Relaxed structures: CsSnBr3

In CsSnBr3, every Sn atom was replaced by Ge, Cd, Hg or Pb. Each began in the structure of CsSnBr3, and the atoms and the lattice relaxed within its symmetry.

CsHgBr3 (Pm-3m), unstable to distortion according to a learned potential, relaxed in r2SCAN (VASP):
{"group": "Pm-3m", "cell": {"a": 5.61}, "sites": [["Br", "3c", 0, 0.5, 0.5], ["Cs", "1a", 0, 0, 0], ["Hg", "1b", 0.5, 0.5, 0.5]]}

CsHgBr3 (Pm-3m), unstable to distortion according to a learned potential, relaxed in PBEsol (Quantum ESPRESSO):
{"group": "Pm-3m", "cell": {"a": 5.531}, "sites": [["Br", "3c", 0, 0.5, 0.5], ["Cs", "1a", 0, 0, 0], ["Hg", "1b", 0.5, 0.5, 0.5]]}

CsHgBr3 (Pm-3m), unstable to distortion according to a learned potential, relaxed in LDA (CP2K):
{"group": "Pm-3m", "cell": {"a": 5.469}, "sites": [["Br", "3c", 0, 0.5, 0.5], ["Cs", "1a", 0, 0, 0], ["Hg", "1b", 0.5, 0.5, 0.5]]}

CsGeBr3 (Pm-3m), held on the lattice of CsSnBr3, relaxed in r2SCAN (VASP):
{"group": "Pm-3m", "cell": {"a": 5.819}, "sites": [["Br", "3c", 0, 0.5, 0.5], ["Cs", "1a", 0, 0, 0], ["Ge", "1b", 0.5, 0.5, 0.5]]}

CsGeBr3 (Pm-3m), held on the lattice of CsSnBr3, relaxed in PBEsol (Quantum ESPRESSO):
{"group": "Pm-3m", "cell": {"a": 5.755}, "sites": [["Br", "3c", 0, 0.5, 0.5], ["Cs", "1a", 0, 0, 0], ["Ge", "1b", 0.5, 0.5, 0.5]]}

CsGeBr3 (Pm-3m), held on the lattice of CsSnBr3, relaxed in LDA (CP2K):
{"group": "Pm-3m", "cell": {"a": 5.683}, "sites": [["Br", "3c", 0, 0.5, 0.5], ["Cs", "1a", 0, 0, 0], ["Ge", "1b", 0.5, 0.5, 0.5]]}
